Relaxed structures: MnCl2

In MnCl2, every Mn atom was replaced by Co, Zn or Cd. Each began in the structure of MnCl2, and the atoms and the lattice relaxed within its symmetry.

CoCl2 (C2/m), spin-polarized, not the ground state, relaxed in rev-vdW-DF2 (VASP):
{"group": "C2/m", "cell": {"a": 6.13, "b": 3.478, "c": 5.605, "beta": 90.22}, "sites": [["Cl", "4i", 0.1657, 0.5, 0.7653], ["Co", "2a", 0, 0, 0]]}

ZnCl2 (C2/m), relaxed in rev-vdW-DF2 (VASP):
{"group": "C2/m", "cell": {"a": 6.17, "b": 3.562, "c": 5.777, "beta": 90.04}, "sites": [["Cl", "4i", 0.1665, 0.5, 0.7622], ["Zn", "2a", 0, 0, 0]]}

CdCl2 (P-3m1), relaxed in rev-vdW-DF2 (VASP):
{"group": "P-3m1", "cell": {"a": 3.858, "c": 5.801}, "sites": [["Cd", "1a", 0, 0, 0], ["Cl", "2d", "1/3", "2/3", 0.7502]]}

CoCl2 (C2/m), held on the lattice of MnCl2, spin-polarized, relaxed in rev-vdW-DF2 (VASP):
{"group": "C2/m", "cell": {"a": 6.307, "b": 3.648, "c": 5.774, "beta": 90.18}, "sites": [["Cl", "4i", 0.1669, 0.5, 0.2193], ["Co", "2a", 0, 0, 0]]}
